Relaxed structures: MgLa4Zn

In MgLa4Zn, one Mg atom in 4 was replaced by Al, Ca or Sn. All runs used one cell of 24 atoms, in which the atoms and the lattice relaxed.

MgLa4Zn (P4/mmm), relaxed in r2SCAN (our DFT code):
{"group": "P4/mmm", "cell": {"a": 3.908, "c": 12.412}, "sites": [["La", "2g", 0, 0, 0.3625], ["La", "2h", 0.5, 0.5, 0.1603], ["Mg", "1a", 0, 0, 0], ["Zn", "1d", 0.5, 0.5, 0.5]]}

MgLa4Zn (P4/mmm), relaxed in PBEsol (our DFT code):
{"group": "P4/mmm", "cell": {"a": 3.824, "c": 12.152}, "sites": [["La", "2g", 0, 0, 0.3616], ["La", "2h", 0.5, 0.5, 0.1639], ["Mg", "1a", 0, 0, 0], ["Zn", "1d", 0.5, 0.5, 0.5]]}

MgLa4Zn (P4/mmm), relaxed in r2SCAN+D3(BJ)+SOC (our DFT code):
{"group": "P4/mmm", "cell": {"a": 3.879, "c": 12.184}, "sites": [["La", "2g", 0, 0, 0.3611], ["La", "2h", 0.5, 0.5, 0.1616], ["Mg", "1a", 0, 0, 0], ["Zn", "1d", 0.5, 0.5, 0.5]]}

MgLa4Zn (P4/mmm), relaxed in HSE06 (our DFT code):
{"group": "P4/mmm", "cell": {"a": 3.937, "c": 12.622}, "sites": [["La", "2g", 0, 0, 0.3654], ["La", "2h", 0.5, 0.5, 0.1535], ["Mg", "1a", 0, 0, 0], ["Zn", "1d", 0.5, 0.5, 0.5]]}

MgLa4Zn (P4/mmm), relaxed in HISS (our DFT code):
{"group": "P4/mmm", "cell": {"a": 3.947, "c": 12.819}, "sites": [["La", "2g", 0, 0, 0.3679], ["La", "2h", 0.5, 0.5, 0.1511], ["Mg", "1a", 0, 0, 0], ["Zn", "1d", 0.5, 0.5, 0.5]]}

MgLa4Zn (P4/mmm), relaxed in rev-vdW-DF2 (CP2K):
{"group": "P4/mmm", "cell": {"a": 3.847, "c": 13.092}, "sites": [["La", "2g", 0, 0, 0.3625], ["La", "2h", 0.5, 0.5, 0.162], ["Mg", "1a", 0, 0, 0], ["Zn", "1d", 0.5, 0.5, 0.5]]}

Al substituting for Mg in MgLa4Zn (P4/mmm), 1 in 4, relaxed in r2SCAN (our DFT code):
{"group": "I4/mmm", "cell": {"a": 7.821, "c": 24.564}, "sites": [["Al", "2a", 0, 0, 0], ["La", "4e", 0, 0, 0.1806], ["La", "4e", 0, 0, 0.3191], ["La", "8g", 0, 0.5, 0.1808], ["La", "16m", 0.2445, 0.2445, 0.0776], ["Mg", "2b", 0, 0, 0.5], ["Mg", "4c", 0, 0.5, 0], ["Zn", "8f", 0.25, 0.25, 0.25]]}

Al substituting for Mg in MgLa4Zn (P4/mmm), 1 in 4, relaxed in PBEsol (our DFT code):
{"group": "I4/mmm", "cell": {"a": 7.662, "c": 23.953}, "sites": [["Al", "2a", 0, 0, 0], ["La", "4e", 0, 0, 0.1802], ["La", "4e", 0, 0, 0.3205], ["La", "8g", 0, 0.5, 0.1801], ["La", "16m", 0.2451, 0.2451, 0.0792], ["Mg", "2b", 0, 0, 0.5], ["Mg", "4c", 0, 0.5, 0], ["Zn", "8f", 0.25, 0.25, 0.25]]}

Al substituting for Mg in MgLa4Zn (P4/mmm), 1 in 4, relaxed in r2SCAN+D3(BJ)+SOC (our DFT code):
{"group": "I4/mmm", "cell": {"a": 7.765, "c": 24.09}, "sites": [["Al", "2a", 0, 0, 0], ["La", "4e", 0, 0, 0.1798], ["La", "4e", 0, 0, 0.3202], ["La", "8g", 0, 0.5, 0.1801], ["La", "16m", 0.245, 0.245, 0.0783], ["Mg", "2b", 0, 0, 0.5], ["Mg", "4c", 0, 0.5, 0], ["Zn", "8f", 0.25, 0.25, 0.25]]}

Al substituting for Mg in MgLa4Zn (P4/mmm), 1 in 4, relaxed in HSE06 (our DFT code):
{"group": "I4/mmm", "cell": {"a": 7.852, "c": 25.1}, "sites": [["Al", "2a", 0, 0, 0], ["La", "4e", 0, 0, 0.1811], ["La", "4e", 0, 0, 0.3166], ["La", "8g", 0, 0.5, 0.1816], ["La", "16m", 0.244, 0.244, 0.0751], ["Mg", "2b", 0, 0, 0.5], ["Mg", "4c", 0, 0.5, 0], ["Zn", "8f", 0.25, 0.25, 0.25]]}

Al substituting for Mg in MgLa4Zn (P4/mmm), 1 in 4, relaxed in HISS (our DFT code):
{"group": "I4/mmm", "cell": {"a": 7.864, "c": 25.592}, "sites": [["Al", "2a", 0, 0, 0], ["La", "4e", 0, 0, 0.1826], ["La", "4e", 0, 0, 0.3155], ["La", "8g", 0, 0.5, 0.1831], ["La", "16m", 0.2441, 0.2441, 0.074], ["Mg", "2b", 0, 0, 0.5], ["Mg", "4c", 0, 0.5, 0], ["Zn", "8f", 0.25, 0.25, 0.25]]}

Al substituting for Mg in MgLa4Zn (P4/mmm), 1 in 4, relaxed in rev-vdW-DF2 (CP2K):
{"group": "I4/mmm", "cell": {"a": 7.713, "c": 25.736}, "sites": [["Al", "2a", 0, 0, 0], ["La", "4e", 0, 0, 0.1815], ["La", "4e", 0, 0, 0.3203], ["La", "8g", 0, 0.5, 0.1804], ["La", "16m", 0.2452, 0.2452, 0.0784], ["Mg", "2b", 0, 0, 0.5], ["Mg", "4c", 0, 0.5, 0], ["Zn", "8f", 0.25, 0.25, 0.25]]}

Ca substituting for Mg in MgLa4Zn (P4/mmm), 1 in 4, relaxed in r2SCAN (our DFT code):
{"group": "I4/mmm", "cell": {"a": 7.81, "c": 25.333}, "sites": [["Ca", "2a", 0, 0, 0], ["La", "4e", 0, 0, 0.1823], ["La", "4e", 0, 0, 0.3169], ["La", "8g", 0, 0.5, 0.1814], ["La", "16m", 0.2405, 0.2405, 0.4167], ["Mg", "2b", 0, 0, 0.5], ["Mg", "4c", 0, 0.5, 0], ["Zn", "8f", 0.25, 0.25, 0.25]]}

Ca substituting for Mg in MgLa4Zn (P4/mmm), 1 in 4, relaxed in PBEsol (our DFT code):
{"group": "I4/mmm", "cell": {"a": 7.487, "c": 25.879}, "sites": [["Ca", "2a", 0, 0, 0], ["La", "4e", 0, 0, 0.1812], ["La", "4e", 0, 0, 0.3166], ["La", "8g", 0, 0.5, 0.1818], ["La", "16m", 0.2422, 0.2422, 0.4136], ["Mg", "2b", 0, 0, 0.5], ["Mg", "4c", 0, 0.5, 0], ["Zn", "8f", 0.25, 0.25, 0.25]]}

Ca substituting for Mg in MgLa4Zn (P4/mmm), 1 in 4, relaxed in r2SCAN+D3(BJ)+SOC (our DFT code):
{"group": "I4/mmm", "cell": {"a": 7.757, "c": 24.833}, "sites": [["Ca", "2a", 0, 0, 0], ["La", "4e", 0, 0, 0.1811], ["La", "4e", 0, 0, 0.317], ["La", "8g", 0, 0.5, 0.1806], ["La", "16m", 0.2412, 0.2412, 0.4163], ["Mg", "2b", 0, 0, 0.5], ["Mg", "4c", 0, 0.5, 0], ["Zn", "8f", 0.25, 0.25, 0.25]]}

Ca substituting for Mg in MgLa4Zn (P4/mmm), 1 in 4, relaxed in HSE06 (our DFT code):
{"group": "I4/mmm", "cell": {"a": 7.897, "c": 25.546}, "sites": [["Ca", "2a", 0, 0, 0], ["La", "4e", 0, 0, 0.1838], ["La", "4e", 0, 0, 0.3176], ["La", "8g", 0, 0.5, 0.1819], ["La", "16m", 0.24, 0.24, 0.4203], ["Mg", "2b", 0, 0, 0.5], ["Mg", "4c", 0, 0.5, 0], ["Zn", "8f", 0.25, 0.25, 0.25]]}

Ca substituting for Mg in MgLa4Zn (P4/mmm), 1 in 4, relaxed in HISS (our DFT code):
{"group": "I4/mmm", "cell": {"a": 7.941, "c": 25.787}, "sites": [["Ca", "2a", 0, 0, 0], ["La", "4e", 0, 0, 0.1854], ["La", "4e", 0, 0, 0.3163], ["La", "8g", 0, 0.5, 0.1841], ["La", "16m", 0.2402, 0.2402, 0.4218], ["Mg", "2b", 0, 0, 0.5], ["Mg", "4c", 0, 0.5, 0], ["Zn", "8f", 0.25, 0.25, 0.25]]}

Sn substituting for Mg in MgLa4Zn (P4/mmm), 1 in 4, relaxed in r2SCAN (our DFT code):
{"group": "I4/mmm", "cell": {"a": 7.813, "c": 24.866}, "sites": [["La", "4e", 0, 0, 0.1817], ["La", "4e", 0, 0, 0.319], ["La", "8g", 0, 0.5, 0.181], ["La", "16m", 0.2494, 0.2494, 0.0797], ["Mg", "2b", 0, 0, 0.5], ["Mg", "4c", 0, 0.5, 0], ["Sn", "2a", 0, 0, 0], ["Zn", "8f", 0.25, 0.25, 0.25]]}

Sn substituting for Mg in MgLa4Zn (P4/mmm), 1 in 4, relaxed in PBEsol (our DFT code):
{"group": "I4/mmm", "cell": {"a": 7.661, "c": 24.226}, "sites": [["La", "4e", 0, 0, 0.1808], ["La", "4e", 0, 0, 0.3194], ["La", "8g", 0, 0.5, 0.1803], ["La", "16m", 0.2498, 0.2498, 0.0808], ["Mg", "2b", 0, 0, 0.5], ["Mg", "4c", 0, 0.5, 0], ["Sn", "2a", 0, 0, 0], ["Zn", "8f", 0.25, 0.25, 0.25]]}

Sn substituting for Mg in MgLa4Zn (P4/mmm), 1 in 4, relaxed in r2SCAN+D3(BJ)+SOC (our DFT code):
{"group": "I4/mmm", "cell": {"a": 7.771, "c": 24.316}, "sites": [["La", "4e", 0, 0, 0.1805], ["La", "4e", 0, 0, 0.3195], ["La", "8g", 0, 0.5, 0.1803], ["La", "16m", 0.2499, 0.2499, 0.4198], ["Mg", "2b", 0, 0, 0.5], ["Mg", "4c", 0, 0.5, 0], ["Sn", "2a", 0, 0, 0], ["Zn", "8f", 0.25, 0.25, 0.25]]}

Sn substituting for Mg in MgLa4Zn (P4/mmm), 1 in 4, relaxed in HSE06 (our DFT code):
{"group": "I4/mmm", "cell": {"a": 7.834, "c": 25.433}, "sites": [["La", "4e", 0, 0, 0.183], ["La", "4e", 0, 0, 0.3181], ["La", "8g", 0, 0.5, 0.1816], ["La", "16m", 0.2489, 0.2489, 0.0775], ["Mg", "2b", 0, 0, 0.5], ["Mg", "4c", 0, 0.5, 0], ["Sn", "2a", 0, 0, 0], ["Zn", "8f", 0.25, 0.25, 0.25]]}

Sn substituting for Mg in MgLa4Zn (P4/mmm), 1 in 4, relaxed in HISS (our DFT code):
{"group": "I4/mmm", "cell": {"a": 7.783, "c": 26.602}, "sites": [["La", "4e", 0, 0, 0.187], ["La", "4e", 0, 0, 0.315], ["La", "8g", 0, 0.5, 0.1839], ["La", "16m", 0.2468, 0.2468, 0.0762], ["Mg", "2b", 0, 0, 0.5], ["Mg", "4c", 0, 0.5, 0], ["Sn", "2a", 0, 0, 0], ["Zn", "8f", 0.25, 0.25, 0.25]]}

Sn substituting for Mg in MgLa4Zn (P4/mmm), 1 in 4, relaxed in rev-vdW-DF2 (CP2K) (doubtful: it relaxed to a cell whose proportions differ from the given one's by over 8%):
{"group": "I4/mmm", "cell": {"a": 7.652, "c": 26.507}, "sites": [["La", "4e", 0, 0, 0.1826], ["La", "4e", 0, 0, 0.3192], ["La", "8g", 0, 0.5, 0.181], ["La", "16m", 0.2488, 0.2488, 0.0806], ["Mg", "2b", 0, 0, 0.5], ["Mg", "4c", 0, 0.5, 0], ["Sn", "2a", 0, 0, 0], ["Zn", "8f", 0.25, 0.25, 0.25]]}
